Computed properties of MgCdCl4 (P2/c)

The starting structure is that of CdCl2 (R-3m), with 1/2 of the Cd replaced by Mg in one ordered arrangement.

Method
PBE+D3(BJ): plane-wave DFT (GPAW), gave the structure
PBE0@PBE: hybrid DFT (GPAW), at the PBE+D3(BJ) geometry
MACE-MPA-0+D3(BJ): machine-learned potential, relaxed for itself

Computing times, on virtual CPUs of a shared server
Method | k-points | One run
PBE+D3(BJ) (GPAW) | 5×4×5 | 2.3 min on 6 CPUs
GLLB-SC (GPAW) | 5×4×5 | 6.6 min on 2 CPUs
PBE0@PBE (GPAW) | 3×2×3 | 2.2 min on 4 CPUs
MACE-MPA-0+D3(BJ) | n/a | under 1 s on 1 CPU
One run is the wall time to compute the 12-atom cell from scratch, at fixed geometry with those k-points, plus any analysis of its bands, orbitals and charges, which differs between methods.

Structure
The crystal is monoclinic (P2/c). Its primitive cell in extended XYZ format, in Å:
12
Lattice="6.2065 0 -0.021 0 7.487 0 -2.2064 0 6.0577" pbc="T T T"
Mg -1.655 6.577 4.543
Mg -0.552 0.91 1.514
Cl 2.529 6.633 6.012
Cl 0.368 6.633 3.053
Cl 3.552 4.766 3.085
Cl -0.655 4.766 5.981
Cl 4.655 2.721 0.056
Cl 0.448 2.721 2.952
Cl 3.632 0.855 2.983
Cl 1.471 0.855 0.024
Cd -0.552 4.697 1.514
Cd -1.655 2.79 4.543

Properties
Property | PBE+D3(BJ) | PBE0@PBE | MACE-MPA-0+D3(BJ)
Band gap (eV) | 4.01 | 6.11 | n/a
Formation energy (eV/atom) | −1.607 | n/a | −1.691
Volume per atom (Å³) | 23.43 | n/a | 23.15
Bulk modulus (GPa) | n/a | n/a | 27

In PBE+D3(BJ) the gap is direct; the valence edge is mainly Cl p; the conduction edge is mainly Cd s and Cl p.

Stability
At 0 K, MACE-MPA-0+D3(BJ) finds no imaginary vibration in a supercell of 48 atoms.